Relaxed structures: TaW

The outermost plane of Ta on both faces of a (100) film of TaW was replaced by Ti, Nb or Mo. The film has 14 atoms in its cell. They relaxed, at the in-plane lattice that an earlier step gave it.

A (100) film of TaW, about 11 Å thick, relaxed in LDA:
14
Lattice="4.4663 0 0 0 4.5418 0 0 0 22.5506" pbc="T T F"
Ta 2.233 0 6.563
W 0 2.271 6.734
W 0 0 8.046
Ta 2.233 2.271 8.069
Ta 2.233 0 9.68
W 0 2.271 9.708
W 0 0 11.275
Ta 2.233 2.271 11.275
W 0 2.271 12.843
Ta 2.233 0 12.871
W 0 0 14.504
Ta 2.233 2.271 14.481
W 0 2.271 15.817
Ta 2.233 0 15.988

A (100) film of TaW, about 11 Å thick, with Ti for the outermost Ta, relaxed in LDA:
14
Lattice="4.4663 0 0 0 4.5418 0 0 0 22.4261" pbc="T T F"
Ti 2.233 0 6.517
W 0 2.271 6.679
W 0 0 7.991
Ta 2.233 2.271 8.009
Ta 2.233 0 9.61
W 0 2.271 9.642
W 0 0 11.213
Ta 2.233 2.271 11.213
Ta 2.233 0 12.816
W 0 2.271 12.784
W 0 0 14.435
Ta 2.233 2.271 14.417
W 0 2.271 15.747
Ti 2.233 0 15.909

A (100) film of TaW, about 11 Å thick, with Nb for the outermost Ta, relaxed in LDA:
14
Lattice="4.4663 0 0 0 4.5418 0 0 0 22.4261" pbc="T T F"
Nb 2.233 0 6.472
W 0 2.271 6.674
W 0 0 7.987
Ta 2.233 2.271 8.007
Ta 2.233 0 9.619
W 0 2.271 9.643
W 0 0 11.213
Ta 2.233 2.271 11.213
Ta 2.233 0 12.807
W 0 2.271 12.784
W 0 0 14.439
Ta 2.233 2.271 14.419
W 0 2.271 15.752
Nb 2.233 0 15.955

A (100) film of TaW, about 11 Å thick, with Mo for the outermost Ta, relaxed in LDA:
14
Lattice="4.4663 0 0 0 4.5418 0 0 0 22.4261" pbc="T T F"
Mo 2.233 0 6.646
W 0 2.271 6.652
W 0 0 7.989
Ta 2.233 2.271 8.002
Ta 2.233 0 9.646
W 0 2.271 9.646
W 0 0 11.213
Ta 2.233 2.271 11.213
Ta 2.233 0 12.781
W 0 2.271 12.78
W 0 0 14.437
Ta 2.233 2.271 14.424
Mo 2.233 0 15.78
W 0 2.271 15.774
